Relaxed structures: Mg5Cd3S8

In Mg5Cd3S8, every S atom was replaced by Se or Te. Each began in the structure of Mg5Cd3S8, and the atoms and the lattice relaxed within its symmetry.

Mg5Cd3Te8 (P222), relaxed in PBEsol (VASP):
{"group": "P222", "cell": {"a": 6.447, "b": 6.465, "c": 12.932}, "sites": [["Cd", "1e", 0.5, 0.5, 0], ["Cd", "2r", 0.5, 0, 0.2508], ["Mg", "1a", 0, 0, 0], ["Mg", "1d", 0, 0, 0.5], ["Mg", "1h", 0.5, 0.5, 0.5], ["Mg", "2s", 0, 0.5, 0.2506], ["Te", "4u", 0.2462, 0.2499, 0.1253], ["Te", "4u", 0.2479, 0.2521, 0.6236]]}

Mg5Cd3Se8 (P222), held on the lattice of Mg5Cd3S8, relaxed in PBEsol (VASP):
{"group": "P222", "cell": {"a": 5.694, "b": 5.726, "c": 11.448}, "sites": [["Cd", "1e", 0.5, 0.5, 0], ["Cd", "2r", 0.5, 0, 0.2538], ["Mg", "1a", 0, 0, 0], ["Mg", "1d", 0, 0, 0.5], ["Mg", "1h", 0.5, 0.5, 0.5], ["Mg", "2s", 0, 0.5, 0.252], ["Se", "4u", 0.2375, 0.249, 0.1264], ["Se", "4u", 0.243, 0.2575, 0.6203]]}
